Relaxed structures from a DFT study of Cu on Y's site in Y2O3 (Ia-3)

They can include metastable forms and reference structures, such as a clean host or a free molecule. Learned potentials proposed many of the starting structures, and made any amorphous part.

A periodic cell (CuO96Y63, charge +1, atomic moments summing to 0.9 μB), relaxed in r2SCAN:
160
Lattice="-10.6087 -10.6087 0 -10.6087 0 -10.6087 0 -10.6087 -10.6087" pbc="T T T"
O -11.891 -11.876 -20.382
O -14.855 -14.395 -19.854
O -17.309 -16.964 -19.725
Y -13.596 -15.892 -18.571
Y -12.856 -10.642 -18.618
Y -15.918 -13.257 -18.224
Y -10.562 -7.975 -18.245
O -17.303 -14.861 -17.399
O -14.518 -11.645 -17.437
O -9.219 -9.566 -17.393
O -16.952 -19.717 -17.292
O -14.869 -17.391 -17.299
O -11.654 -12.112 -17.344
O -19.73 -17.304 -16.968
O -14.428 -14.531 -16.964
O -12.102 -9.241 -17.048
Y -13.266 -18.217 -15.916
Y -15.917 -15.905 -15.911
Y -18.575 -13.591 -15.89
Y -13.265 -12.916 -15.928
Y -15.913 -10.61 -15.912
Y -10.605 -10.616 -15.925
Y -7.954 -8.302 -15.9
Y -10.608 -5.306 -15.911
O -14.414 -19.843 -14.865
O -17.411 -17.289 -14.866
O -12.107 -14.536 -14.878
O -9.124 -11.991 -14.879
O -14.412 -9.238 -14.875
O -11.66 -17.416 -14.525
O -16.969 -14.419 -14.531
O -14.873 -12.109 -14.542
O -9.578 -9.126 -14.54
O -11.649 -6.806 -14.543
O -14.542 -16.957 -14.425
O -19.857 -14.853 -14.394
O -9.235 -14.878 -14.408
O -11.989 -11.648 -14.446
O -6.683 -9.565 -14.417
Y -15.91 -18.564 -13.601
Y -10.616 -13.26 -13.611
Y -18.227 -15.91 -13.252
Y -12.929 -15.911 -13.266
Y -13.603 -10.617 -13.263
Y -8.306 -10.613 -13.264
Y -2.999 -10.632 -13.259
Y -12.91 -5.324 -13.263
Y -10.662 -18.588 -12.88
Y -15.932 -13.258 -12.915
Y -5.316 -13.269 -12.913
Y -10.606 -7.962 -12.913
O -11.985 -20.236 -12.069
O -9.233 -17.036 -12.096
O -14.547 -14.865 -12.107
O -6.682 -11.651 -12.1
O -17.349 -11.646 -12.093
O -11.987 -9.57 -12.102
O -9.233 -6.348 -12.09
O -11.656 -14.428 -11.993
O -9.568 -12.104 -11.991
O -14.866 -9.125 -11.987
O -4.237 -9.113 -11.982
O -6.35 -6.798 -11.983
O -11.641 -3.831 -11.99
O -20.371 -11.917 -11.842
O -14.439 -11.989 -11.655
O -9.111 -9.232 -11.652
O -12.117 -17.305 -11.645
O -17.427 -14.518 -11.644
O -6.802 -14.546 -11.65
O -3.823 -11.99 -11.642
O -12.096 -6.686 -11.645
Y -13.239 -2.979 -10.655
Y -7.978 -18.24 -10.56
Y -10.613 -15.907 -10.615
Y -13.265 -13.603 -10.613
Y -18.588 -12.869 -10.599
Y -7.96 -12.914 -10.609
Y -15.909 -10.607 -10.608
Y -10.608 -10.609 -10.608
Y -5.309 -10.611 -10.606
Y -2.628 -8.352 -10.616
Y -13.258 -8.305 -10.607
Y -7.953 -7.615 -10.602
Y -10.604 -5.311 -10.6
Y -5.305 -5.305 -10.607
Cu -10.607 -0.002 -10.607
O -9.121 -14.532 -9.57
O -12.106 -11.987 -9.563
O -17.395 -9.229 -9.572
O -6.779 -9.23 -9.56
O -14.416 -6.674 -9.565
O -3.792 -6.702 -9.572
O -9.101 -3.913 -9.569
O -0.846 -9.302 -9.372
O -9.577 -17.388 -9.225
O -14.868 -14.422 -9.232
O -16.982 -12.107 -9.233
O -6.351 -12.095 -9.228
O -11.649 -9.115 -9.224
O -9.563 -6.791 -9.222
O -11.985 -14.871 -9.125
O -9.23 -11.649 -9.114
O -14.535 -9.569 -9.115
O -3.868 -9.573 -9.122
O -6.671 -6.355 -9.107
O -11.985 -4.183 -9.119
O -9.233 -0.982 -9.148
Y -10.611 -13.257 -8.302
Y -15.901 -7.951 -8.301
Y -5.286 -7.962 -8.299
Y -10.557 -2.631 -8.335
Y -8.307 -15.895 -7.952
Y -18.218 -10.586 -7.955
Y -12.912 -10.607 -7.951
Y -7.614 -10.603 -7.952
Y -2.991 -5.311 -7.963
Y -8.289 -5.308 -7.949
Y -10.601 -7.959 -7.604
Y -5.307 -2.655 -7.613
O -14.535 -11.654 -6.798
O -9.227 -9.571 -6.768
O -1.361 -6.368 -6.819
O -11.983 -6.342 -6.807
O -6.676 -4.262 -6.79
O -9.568 -14.414 -6.67
O -11.64 -12.094 -6.674
O -6.345 -9.112 -6.672
O -4.249 -6.802 -6.683
O -9.558 -3.802 -6.69
O -6.806 -11.982 -6.339
O -12.093 -9.229 -6.334
O -9.11 -6.683 -6.338
O -3.806 -3.931 -6.349
O -6.804 -1.376 -6.349
Y -13.265 -12.917 -5.314
Y -10.611 -10.604 -5.289
Y -7.952 -8.302 -5.286
Y -2.643 -7.627 -5.323
Y -10.608 -5.306 -5.303
Y -5.3 -5.314 -5.304
Y -7.951 -3.003 -5.299
Y -5.304 -0.001 -5.303
O -6.79 -6.688 -4.25
O -9.115 -11.979 -4.162
O -1.488 -3.916 -4.248
O -9.564 -9.107 -3.871
O -6.349 -3.829 -3.916
O -4.266 -1.502 -3.923
O -11.999 -11.654 -3.822
O -6.7 -9.575 -3.778
O -3.916 -6.357 -3.815
Y -10.655 -13.245 -2.97
Y -5.3 -7.963 -2.991
Y -8.361 -10.577 -2.598
Y -7.622 -5.328 -2.644
O -3.909 -4.256 -1.489
O -6.362 -6.824 -1.361
O -9.326 -9.343 -0.834
Y -5.305 -5.305 0.002

A periodic cell (CuO96Y63, charge -2), relaxed in r2SCAN:
160
Lattice="-10.6087 -10.6087 0 -10.6087 0 -10.6087 0 -10.6087 -10.6087" pbc="T T T"
O -12.326 -12.14 -19.969
O -14.891 -14.445 -19.835
O -17.281 -16.949 -19.708
Y -13.605 -15.918 -18.568
Y -12.895 -10.58 -18.609
Y -15.886 -13.247 -18.218
Y -10.619 -7.974 -18.237
O -17.274 -14.863 -17.398
O -14.532 -11.634 -17.38
O -9.21 -9.559 -17.383
O -16.948 -19.716 -17.285
O -14.866 -17.4 -17.275
O -11.615 -12.094 -17.241
O -14.4 -14.526 -16.952
O -19.706 -17.274 -16.939
O -12.071 -9.225 -16.883
Y -13.255 -18.221 -15.888
Y -15.898 -15.9 -15.9
Y -10.615 -15.905 -15.917
Y -18.567 -13.604 -15.916
Y -13.244 -12.891 -15.917
Y -15.911 -10.608 -15.91
Y -10.598 -10.603 -15.911
Y -7.955 -8.293 -15.91
Y -10.611 -5.31 -15.914
O -14.446 -19.84 -14.892
O -17.398 -17.278 -14.868
O -12.099 -14.522 -14.863
O -9.099 -11.992 -14.853
O -14.427 -9.229 -14.86
O -11.642 -17.385 -14.533
O -16.951 -14.406 -14.528
O -14.86 -12.096 -14.524
O -9.551 -9.107 -14.519
O -11.653 -6.803 -14.528
O -14.528 -16.954 -14.402
O -19.837 -14.882 -14.434
O -9.234 -14.872 -14.421
O -11.977 -11.642 -14.394
O -6.69 -9.57 -14.422
Y -15.919 -18.575 -13.602
Y -10.606 -13.256 -13.602
Y -18.219 -15.898 -13.257
Y -13.602 -10.605 -13.256
Y -8.299 -10.61 -13.255
Y -3.003 -10.602 -13.258
Y -12.928 -5.307 -13.265
Y -12.899 -15.91 -13.247
Y -10.629 -18.595 -12.899
Y -15.901 -13.252 -12.905
Y -5.312 -13.272 -12.927
Y -10.606 -7.956 -12.915
O -12.149 -19.973 -12.315
O -9.221 -16.932 -12.071
O -14.522 -14.865 -12.097
O -19.985 -12.296 -12.113
O -6.7 -11.673 -12.106
O -17.236 -11.63 -12.106
O -11.983 -9.566 -12.096
O -9.227 -6.353 -12.112
O -11.639 -14.399 -11.976
O -9.571 -12.099 -11.978
O -4.353 -9.151 -11.992
O -14.859 -9.106 -11.984
O -6.356 -6.792 -11.991
O -11.673 -3.828 -12
O -6.811 -14.542 -11.651
O -3.838 -12.011 -11.673
O -12.105 -6.692 -11.659
O -12.099 -17.237 -11.622
O -17.381 -14.538 -11.648
O -14.394 -11.982 -11.641
O -9.118 -9.233 -11.645
Y -7.965 -18.216 -10.588
Y -10.606 -15.917 -10.596
Y -13.255 -13.608 -10.602
Y -18.572 -12.933 -10.612
Y -7.96 -12.92 -10.603
Y -15.908 -10.605 -10.605
Y -10.608 -10.609 -10.604
Y -5.305 -10.625 -10.61
Y -13.256 -8.3 -10.607
Y -2.612 -8.337 -10.637
Y -7.959 -7.611 -10.609
Y -10.613 -5.298 -10.62
Y -5.296 -5.317 -10.611
Y -13.27 -2.992 -10.6
Cu -20.152 -10.393 -10.343
O -12.102 -11.984 -9.562
O -17.359 -9.206 -9.558
O -6.825 -9.239 -9.565
O -14.419 -6.69 -9.566
O -3.829 -6.692 -9.578
O -9.127 -3.941 -9.574
O -9.113 -14.522 -9.549
O -9.546 -17.377 -9.209
O -14.871 -14.426 -9.232
O -16.931 -12.082 -9.223
O -6.362 -12.118 -9.222
O -11.647 -9.116 -9.228
O -9.573 -6.809 -9.235
O -11.99 -14.862 -9.101
O -9.237 -11.649 -9.11
O -14.518 -9.559 -9.108
O -3.977 -9.593 -9.124
O -1.204 -8.952 -9.122
O -6.693 -6.348 -9.12
O -11.991 -4.339 -9.136
O -9.222 -1.098 -9.039
Y -10.611 -13.259 -8.294
Y -15.901 -7.952 -8.293
Y -5.303 -7.973 -8.32
Y -10.674 -2.616 -8.335
Y -18.219 -10.594 -7.963
Y -12.916 -10.608 -7.952
Y -7.615 -10.613 -7.951
Y -8.324 -5.297 -7.966
Y -2.999 -5.332 -7.968
Y -8.294 -15.908 -7.944
Y -10.613 -7.956 -7.608
Y -5.308 -2.655 -7.617
O -14.538 -11.657 -6.807
O -9.242 -9.57 -6.802
O -11.992 -6.354 -6.787
O -1.382 -6.34 -6.788
O -6.693 -4.266 -6.808
O -9.566 -14.416 -6.683
O -11.664 -12.105 -6.686
O -6.356 -9.118 -6.683
O -4.266 -6.816 -6.689
O -9.582 -3.814 -6.691
O -3.822 -3.943 -6.357
O -6.805 -1.383 -6.352
O -6.788 -11.988 -6.346
O -12.114 -9.227 -6.349
O -9.121 -6.688 -6.347
Y -13.27 -12.93 -5.305
Y -10.627 -10.609 -5.29
Y -7.97 -8.32 -5.294
Y -2.646 -7.618 -5.303
Y -5.315 -5.319 -5.314
Y -7.971 -3.001 -5.319
Y -5.312 -0.008 -5.306
O -9.135 -11.986 -4.324
O -6.809 -6.695 -4.26
O -1.514 -3.951 -4.279
O -4.291 -1.521 -3.955
O -9.573 -9.129 -3.931
O -6.361 -3.828 -3.938
O -12.006 -11.675 -3.826
O -6.691 -9.579 -3.81
O -3.94 -6.356 -3.818
Y -10.607 -13.263 -2.988
Y -5.318 -7.968 -2.995
Y -8.324 -10.659 -2.632
Y -7.622 -5.313 -2.648
O -3.957 -4.29 -1.515
O -6.351 -6.805 -1.376
O -9.067 -9.193 -1.095
Y -5.309 -5.31 -0.002

A periodic cell (CuO48Y31, charge -3, atomic moments summing to 0.6 μB), relaxed in r2SCAN:
80
Lattice="0 0 -10.6087 0 10.6087 0 10.6087 0 0" pbc="T T T"
Y 7.945 7.607 -10.601
Y 2.619 8.338 -10.595
Y 5.349 10.596 -10.606
Y 2.568 2.933 -10.502
Cu 0.683 0.69 -9.924
O 3.961 1.407 -9.619
O 6.799 3.914 -9.589
O 1.488 6.711 -9.57
O 8.887 9.081 -9.371
O 9.498 1.562 -9.209
O 0.99 3.962 -9.201
O 6.316 6.771 -9.23
O 4.29 9.152 -9.219
O 6.711 1.04 -9.12
O 3.92 4.267 -9.084
O 9.217 6.302 -9.135
O 1.401 9.498 -9.048
Y 5.337 2.644 -8.324
Y 10.563 8.018 -8.341
Y 8.338 0.013 -7.99
Y 2.933 0.107 -8.04
Y 2.285 5.338 -7.964
Y 7.622 5.281 -7.975
Y 0.107 2.569 -7.676
Y 5.302 7.988 -7.619
O 9.236 4.254 -6.804
O 3.931 6.359 -6.796
O 6.684 9.582 -6.792
O 4.267 1.524 -6.687
O 6.358 3.811 -6.678
O 1.02 6.802 -6.694
O 1.408 0.991 -6.648
O 9.583 9.118 -6.632
O 6.796 6.679 -6.358
O 3.805 9.237 -6.354
O 9.15 1.39 -6.321
O 1.523 3.921 -6.342
Y 10.594 0.004 -5.261
Y 2.645 2.286 -5.271
Y 7.988 2.99 -5.306
Y 5.302 5.303 -5.306
Y 10.606 5.284 -5.332
Y 2.633 7.624 -5.327
Y 7.954 8.304 -5.312
Y 5.277 10.606 -5.325
O 6.771 1.379 -4.293
O 3.812 3.932 -4.25
O 9.094 6.653 -4.296
O 1.472 9.218 -4.307
O 6.314 9.093 -3.956
O 1.04 1.49 -3.898
O 9.582 3.818 -3.925
O 4.251 6.797 -3.93
O 3.914 1.02 -3.807
O 6.679 4.252 -3.813
O 1.379 6.316 -3.838
O 9.203 9.531 -3.799
Y 5.281 2.634 -2.986
Y 0.008 7.946 -3.001
Y 7.607 0.008 -2.663
Y 8.304 5.297 -2.654
Y 2.99 5.304 -2.621
Y 2.269 10.562 -2.591
Y 0.013 2.619 -2.271
Y 5.297 7.954 -2.305
O 9.083 1.238 -1.722
O 1.39 4.288 -1.458
O 6.652 6.313 -1.515
O 1.239 8.886 -1.527
O 3.978 9.584 -1.491
O 6.303 1.475 -1.392
O 4.253 3.804 -1.372
O 9.531 6.811 -1.405
O 1.56 1.399 -1.11
O 6.81 9.203 -1.079
O 9.118 3.977 -1.025
O 3.817 6.684 -1.026
Y 8.017 2.268 -0.047
Y 0.003 5.349 -0.014
Y 5.282 5.277 -0.003

A periodic cell (CuO96Y63, charge -1, atomic moments summing to 1 μB), relaxed in r2SCAN:
160
Lattice="-10.6087 -10.6087 0 -10.6087 0 -10.6087 0 -10.6087 -10.6087" pbc="T T T"
O -12.038 -11.896 -20.257
O -14.855 -14.402 -19.852
O -17.287 -16.964 -19.726
Y -13.59 -15.891 -18.576
Y -12.871 -10.57 -18.606
Y -15.897 -13.247 -18.229
Y -10.616 -7.954 -18.21
O -17.277 -14.864 -17.416
O -14.517 -11.64 -17.415
O -9.224 -9.564 -17.392
O -16.953 -19.72 -17.297
O -14.855 -17.398 -17.296
O -11.634 -12.082 -17.321
O -14.407 -14.526 -16.964
O -19.704 -17.277 -16.942
O -12.092 -9.231 -16.902
Y -13.25 -18.223 -15.91
Y -15.902 -15.911 -15.921
Y -18.56 -13.606 -15.92
Y -13.245 -12.902 -15.936
Y -10.603 -10.606 -15.911
Y -7.946 -8.296 -15.913
O -14.4 -19.848 -14.861
O -17.389 -17.288 -14.867
O -12.102 -14.538 -14.872
O -9.112 -11.989 -14.857
O -14.429 -9.229 -14.863
O -11.639 -17.432 -14.522
O -16.944 -14.417 -14.542
O -14.857 -12.104 -14.543
O -9.557 -9.109 -14.528
O -11.655 -6.797 -14.528
O -14.525 -16.956 -14.423
O -19.831 -14.88 -14.436
O -9.233 -14.876 -14.416
O -11.981 -11.656 -14.421
O -6.675 -9.565 -14.417
Y -15.895 -18.57 -13.603
Y -10.61 -13.267 -13.605
Y -18.212 -15.9 -13.263
Y -12.899 -15.935 -13.259
Y -13.602 -10.608 -13.266
Y -8.301 -10.605 -13.259
Y -12.925 -5.301 -13.26
Y -2.965 -10.626 -13.223
Y -15.904 -13.259 -12.919
Y -5.313 -13.265 -12.919
Y -10.606 -7.946 -12.915
Y -10.626 -18.656 -12.843
O -9.238 -17.006 -12.095
O -14.523 -14.879 -12.105
O -20.057 -12.245 -12.105
O -6.697 -11.659 -12.105
O -17.252 -11.631 -12.109
O -11.982 -9.562 -12.106
O -9.228 -6.333 -12.104
O -11.943 -20.288 -11.973
O -11.638 -14.439 -11.986
O -9.573 -12.1 -11.986
O -14.86 -9.115 -11.984
O -4.251 -9.129 -11.993
O -6.346 -6.801 -11.988
O -11.666 -3.815 -12.003
O -17.389 -14.53 -11.658
O -6.807 -14.545 -11.651
O -14.398 -11.993 -11.654
O -3.839 -11.99 -11.653
O -12.107 -17.321 -11.65
O -9.116 -9.223 -11.648
O -12.095 -6.675 -11.645
Y -7.984 -18.27 -10.598
Y -10.611 -15.943 -10.604
Y -13.255 -13.621 -10.612
Y -18.587 -12.885 -10.649
Y -7.963 -12.921 -10.609
Y -15.899 -10.616 -10.605
Y -10.608 -10.609 -10.61
Y -5.318 -10.601 -10.615
Y -13.254 -8.296 -10.61
Y -2.629 -8.333 -10.57
Y -7.962 -7.596 -10.607
Y -10.605 -5.274 -10.616
Y -5.304 -5.304 -10.61
Y -13.232 -2.947 -10.623
Cu -10.614 -0.011 -10.61
O -9.122 -14.542 -9.574
O -12.1 -11.994 -9.571
O -17.377 -9.227 -9.566
O -6.818 -9.224 -9.565
O -14.408 -6.672 -9.569
O -3.827 -6.687 -9.561
O -9.109 -3.897 -9.57
O -9.55 -17.402 -9.216
O -14.871 -14.416 -9.231
O -16.966 -12.088 -9.227
O -6.357 -12.102 -9.236
O -11.643 -9.117 -9.234
O -9.578 -6.779 -9.233
O -9.273 -0.934 -9.244
O -11.988 -14.884 -9.116
O -9.234 -11.655 -9.114
O -14.519 -9.558 -9.115
O -3.964 -9.587 -9.11
O -1.163 -8.967 -9.111
O -6.693 -6.339 -9.114
O -11.979 -4.209 -9.125
Y -10.589 -2.564 -8.375
Y -10.61 -13.271 -8.304
Y -15.903 -7.951 -8.3
Y -5.312 -7.959 -8.301
Y -8.291 -15.916 -7.959
Y -18.251 -10.592 -7.997
Y -12.915 -10.612 -7.96
Y -7.614 -10.609 -7.954
Y -8.317 -5.283 -7.96
Y -3.004 -5.318 -7.956
Y -10.607 -7.951 -7.614
Y -5.321 -2.647 -7.617
O -14.542 -11.652 -6.803
O -9.234 -9.561 -6.799
O -11.982 -6.34 -6.803
O -1.385 -6.337 -6.782
O -6.691 -4.261 -6.796
O -9.561 -14.42 -6.691
O -11.66 -12.108 -6.691
O -6.359 -9.113 -6.677
O -4.272 -6.801 -6.677
O -9.577 -3.786 -6.697
O -6.787 -11.988 -6.356
O -12.105 -9.228 -6.362
O -3.827 -3.929 -6.352
O -6.816 -1.369 -6.359
O -9.114 -6.679 -6.347
Y -13.27 -12.921 -5.306
Y -15.912 -10.608 -5.306
Y -10.613 -10.612 -5.309
Y -5.304 -10.608 -5.305
Y -7.971 -8.315 -5.283
Y -2.656 -7.611 -5.299
Y -10.608 -5.305 -5.304
Y -5.314 -5.306 -5.298
Y 0.001 -5.304 -5.305
Y -7.966 -2.994 -5.31
O -9.125 -11.986 -4.317
O -6.809 -6.691 -4.255
O -1.511 -3.94 -4.277
O -9.583 -9.135 -3.9
O -6.362 -3.819 -3.923
O -4.263 -1.497 -3.922
O -11.993 -11.652 -3.827
O -6.698 -9.577 -3.805
O -3.939 -6.352 -3.803
Y -10.6 -13.261 -3.009
Y -5.32 -7.97 -2.99
Y -8.344 -10.645 -2.613
Y -7.625 -5.326 -2.643
O -3.928 -4.252 -1.493
O -6.36 -6.815 -1.367
O -9.171 -9.316 -0.97
Y -5.304 -5.304 -0.001

A periodic cell (CuO48Y31, charge -1, atomic moments summing to 1 μB), relaxed in r2SCAN:
80
Lattice="0 0 -10.6087 0 10.6087 0 10.6087 0 0" pbc="T T T"
Y 2.616 2.973 -10.604
Cu 0.093 0.118 -10.285
O 3.825 1.392 -9.575
O 6.8 3.932 -9.592
O 1.508 6.689 -9.578
O 9.23 9.331 -9.629
O 9.58 1.522 -9.282
O 6.364 6.825 -9.264
O 1.039 3.837 -9.236
O 4.278 9.135 -9.239
O 1.409 9.596 -9.174
O 6.696 1.05 -9.137
O 3.92 4.264 -9.134
O 9.236 6.4 -9.135
Y 0.032 8.015 -8.364
Y 5.315 2.66 -8.327
Y 2.994 0.012 -7.99
Y 8.337 0.02 -8.013
Y 2.304 5.315 -7.971
Y 7.615 5.319 -7.994
Y 10.607 2.654 -7.642
Y 5.304 7.972 -7.637
O 1.373 1.048 -6.807
O 9.225 4.268 -6.83
O 3.927 6.352 -6.816
O 6.689 9.582 -6.836
O 4.253 1.511 -6.696
O 6.349 3.825 -6.705
O 1.039 6.812 -6.711
O 9.573 9.129 -6.721
O 9.11 1.395 -6.375
O 1.488 3.923 -6.363
O 6.793 6.687 -6.377
O 3.803 9.233 -6.374
Y 5.28 0.003 -5.321
Y 10.596 0.009 -5.315
Y 2.638 2.293 -5.297
Y 7.95 3.005 -5.315
Y 5.3 5.31 -5.321
Y 10.602 5.306 -5.329
Y 2.641 7.619 -5.324
Y 7.956 8.313 -5.341
O 6.768 1.384 -4.301
O 3.795 3.932 -4.28
O 9.094 6.672 -4.304
O 1.478 9.248 -4.32
O 6.325 9.101 -3.971
O 1.035 1.484 -3.895
O 9.564 3.814 -3.941
O 4.255 6.8 -3.942
O 9.212 9.564 -3.853
O 3.89 1.028 -3.808
O 6.671 4.266 -3.821
O 1.372 6.334 -3.845
Y 5.278 2.641 -3.017
Y 0 7.961 -3.024
Y 7.604 0.013 -2.676
Y 2.987 5.31 -2.658
Y 8.305 5.309 -2.667
Y 2.223 10.57 -2.582
Y 10.571 2.618 -2.278
Y 5.303 7.968 -2.322
O 9.09 1.19 -1.669
O 1.385 4.248 -1.488
O 6.698 6.371 -1.505
O 1.189 8.926 -1.511
O 3.949 9.595 -1.509
O 6.289 1.494 -1.4
O 4.24 3.803 -1.392
O 9.558 6.804 -1.409
O 3.831 6.681 -1.059
O 6.801 9.239 -1.06
O 9.114 3.969 -1.03
O 1.346 1.281 -0.867
Y 7.98 2.28 -0.055
Y 5.307 0.008 -0.018
Y 0.004 5.33 -0.021
Y 5.311 5.306 -0.026
Y 8.002 7.671 -0.033
Y 2.643 8.316 -0.035

A periodic cell (CuO48Y31, charge -1, atomic moments summing to 1 μB), relaxed in r2SCAN:
80
Lattice="0 0 -10.6087 0 10.6087 0 10.6087 0 0" pbc="T T T"
Cu 0.009 0.005 -10.597
Y 7.994 2.275 -10.57
Y 2.625 2.967 -10.587
O 3.825 1.386 -9.561
O 6.798 3.932 -9.56
O 1.491 6.708 -9.578
O 9.168 9.296 -9.639
O 1.046 3.839 -9.216
O 6.359 6.82 -9.242
O 4.243 9.131 -9.229
O 1.327 9.683 -9.243
O 6.666 1.031 -9.106
O 9.483 1.613 -9.133
O 3.923 4.269 -9.111
O 9.237 6.384 -9.124
Y 0.019 8.038 -8.374
Y 5.305 2.659 -8.302
Y 2.963 0.015 -7.989
Y 8.356 0.031 -7.998
Y 2.302 5.327 -7.959
Y 7.619 5.317 -7.966
Y 10.604 2.651 -7.607
Y 5.301 7.974 -7.623
O 1.383 1.048 -6.781
O 9.227 4.276 -6.788
O 3.933 6.352 -6.801
O 6.692 9.575 -6.81
O 4.256 1.498 -6.682
O 6.356 3.814 -6.68
O 1.032 6.821 -6.703
O 9.577 9.127 -6.713
O 6.794 6.69 -6.355
O 3.805 9.24 -6.36
O 9.123 1.383 -6.309
O 1.513 3.944 -6.333
Y 0.002 0.002 -5.304
Y 5.307 0.001 -5.304
Y 2.648 2.299 -5.287
Y 7.969 2.996 -5.288
Y 0.002 5.306 -5.304
Y 5.307 5.306 -5.305
Y 2.644 7.615 -5.319
Y 7.965 8.312 -5.323
O 3.818 3.92 -4.254
O 9.099 6.667 -4.275
O 1.49 9.228 -4.3
O 6.807 1.371 -4.249
O 1.037 1.484 -3.894
O 9.581 3.789 -3.905
O 4.258 6.797 -3.929
O 6.358 9.112 -3.926
O 3.92 1.036 -3.799
O 6.679 4.259 -3.808
O 1.386 6.334 -3.821
O 9.23 9.562 -3.827
Y 5.313 2.637 -2.985
Y 0.01 7.959 -3.001
Y 2.994 5.295 -2.643
Y 8.311 5.282 -2.65
Y 2.257 10.577 -2.609
Y 7.652 10.599 -2.619
Y 5.307 7.953 -2.307
Y 10.592 2.572 -2.233
O 1.377 4.226 -1.485
O 6.692 6.343 -1.498
O 1.131 8.996 -1.475
O 3.949 9.581 -1.502
O 9.286 0.932 -1.366
O 6.369 1.48 -1.379
O 4.253 3.791 -1.367
O 9.566 6.773 -1.393
O 1.448 1.315 -0.966
O 9.123 3.905 -1.029
O 3.816 6.679 -1.047
O 6.79 9.226 -1.048
Y 5.308 0.002 0
Y 0.004 5.306 -0.001
Y 5.308 5.306 -0.001
Y 7.989 7.645 -0.02
Y 2.621 8.335 -0.04

A periodic cell (CuO48Y31, charge +2), relaxed in HSE06:
80
Lattice="0 0 -10.6087 0 10.6087 0 10.6087 0 0" pbc="T T T"
Y 7.98 2.252 -10.582
Y 2.655 2.996 -10.545
O 9.322 9.363 -9.791
O 3.852 1.393 -9.57
O 6.823 3.913 -9.572
O 1.488 6.741 -9.576
O 9.789 1.284 -9.367
O 6.356 6.824 -9.253
O 1.243 9.791 -9.327
O 1.039 3.853 -9.218
O 4.166 9.132 -9.235
O 6.74 1.034 -9.122
O 3.914 4.252 -9.118
O 9.23 6.445 -9.132
Y 0.028 7.981 -8.359
Y 5.338 2.663 -8.305
Y 2.996 0.066 -7.956
Y 7.617 5.325 -7.964
Y 8.356 10.582 -7.983
Y 2.306 5.339 -7.948
Y 0.065 2.655 -7.614
Y 5.277 7.958 -7.62
O 1.393 1.041 -6.758
O 9.25 4.253 -6.825
O 3.913 6.361 -6.783
O 6.695 9.566 -6.829
O 4.251 1.493 -6.696
O 6.36 3.826 -6.696
O 1.038 6.824 -6.697
O 9.569 9.117 -6.744
O 9.13 1.376 -6.445
O 1.492 3.915 -6.359
O 6.783 6.694 -6.367
O 3.786 9.251 -6.358
Y 5.304 0.001 -5.308
Y 2.663 2.307 -5.272
Y 7.958 2.99 -5.333
Y 0 5.301 -5.306
Y 5.306 5.306 -5.306
Y 2.647 7.62 -5.285
Y 7.942 8.3 -5.337
Y 0.001 10.607 -5.309
O 6.823 1.358 -4.254
O 9.118 6.691 -4.258
O 3.826 3.915 -4.25
O 1.477 9.232 -4.166
O 1.034 1.488 -3.87
O 9.565 3.782 -3.915
O 4.243 6.783 -3.917
O 6.353 9.119 -3.919
O 9.215 9.571 -3.858
O 3.912 1.039 -3.787
O 6.693 4.244 -3.828
O 1.356 6.358 -3.788
Y 5.324 2.647 -2.992
Y 10.536 7.955 -2.999
Y 2.988 5.279 -2.653
Y 8.3 5.273 -2.667
Y 7.61 10.538 -2.656
Y 2.252 0.029 -2.63
Y 10.582 2.628 -2.255
Y 5.272 7.944 -2.311
O 1.375 4.166 -1.479
O 6.691 6.353 -1.492
O 3.865 9.57 -1.493
O 6.444 1.479 -1.38
O 4.252 3.787 -1.36
O 9.57 6.753 -1.395
O 9.362 0.82 -1.289
O 0.82 9.322 -1.248
O 9.116 3.866 -1.041
O 3.781 6.696 -1.045
O 6.752 9.216 -1.04
O 1.283 1.244 -0.82
Y 7.954 7.611 -0.073
Y 5.301 0.002 -0.005
Y 5.301 5.305 0
Y 10.605 5.302 -0.001
Y 2.628 8.356 -0.027
Cu 10.606 10.607 -0.004

A periodic cell (CuO48Y31, charge +1, net moment 1 μB), relaxed in HSE06:
80
Lattice="0 0 -10.6087 0 10.6087 0 10.6087 0 0" pbc="T T T"
Y 2.636 2.987 -10.558
Y 2.627 8.358 -10.602
O 9.326 9.354 -9.785
O 3.841 1.388 -9.573
O 6.814 3.919 -9.579
O 1.493 6.706 -9.581
O 9.764 1.308 -9.389
O 6.359 6.818 -9.256
O 1.036 3.844 -9.224
O 4.224 9.128 -9.236
O 1.369 9.631 -9.151
O 6.742 1.042 -9.137
O 3.913 4.25 -9.125
O 9.227 6.428 -9.147
Y 5.332 2.662 -8.313
Y 0.039 7.98 -8.35
Y 3 0.036 -7.956
Y 2.308 5.324 -7.952
Y 7.619 5.325 -7.978
Y 8.367 10.588 -8.012
Y 0.053 2.642 -7.63
Y 5.295 7.962 -7.625
O 1.391 1.047 -6.76
O 9.245 4.25 -6.834
O 3.917 6.362 -6.793
O 6.698 9.575 -6.838
O 4.263 1.504 -6.686
O 6.359 3.829 -6.703
O 1.045 6.813 -6.693
O 9.569 9.124 -6.744
O 9.126 1.38 -6.444
O 1.484 3.916 -6.36
O 6.785 6.688 -6.369
O 3.797 9.241 -6.354
Y 5.3 0.002 -5.312
Y 10.603 0.003 -5.313
Y 2.658 2.307 -5.283
Y 7.953 2.995 -5.336
Y 5.299 5.306 -5.313
Y 10.602 5.307 -5.313
Y 2.645 7.619 -5.289
Y 7.941 8.307 -5.346
O 6.801 1.373 -4.273
O 3.812 3.925 -4.255
O 9.113 6.7 -4.264
O 1.471 9.234 -4.182
O 1.032 1.49 -3.881
O 9.554 3.801 -3.932
O 4.239 6.783 -3.924
O 6.337 9.108 -3.94
O 9.207 9.567 -3.865
O 3.901 1.041 -3.788
O 6.681 4.253 -3.833
O 1.353 6.362 -3.792
Y 5.306 2.652 -3
Y 10.545 7.971 -2.999
Y 8.291 5.288 -2.674
Y 7.598 10.581 -2.667
Y 2.237 0.023 -2.619
Y 2.98 5.289 -2.646
Y 10.551 2.63 -2.277
Y 5.266 7.952 -2.314
O 9.224 0.985 -1.475
O 1.373 4.176 -1.481
O 6.687 6.365 -1.502
O 3.857 9.571 -1.488
O 6.369 1.484 -1.388
O 4.238 3.794 -1.369
O 9.565 6.772 -1.403
O 0.834 9.317 -1.234
O 6.757 9.224 -1.053
O 9.105 3.909 -1.045
O 3.786 6.695 -1.044
O 1.274 1.251 -0.842
Y 7.965 7.627 -0.064
Y 5.301 0.002 -0.007
Cu 10.601 0.003 -0.003
Y 7.973 2.254 -0.025
Y 5.301 5.306 -0.01
Y 10.605 5.305 -0.01
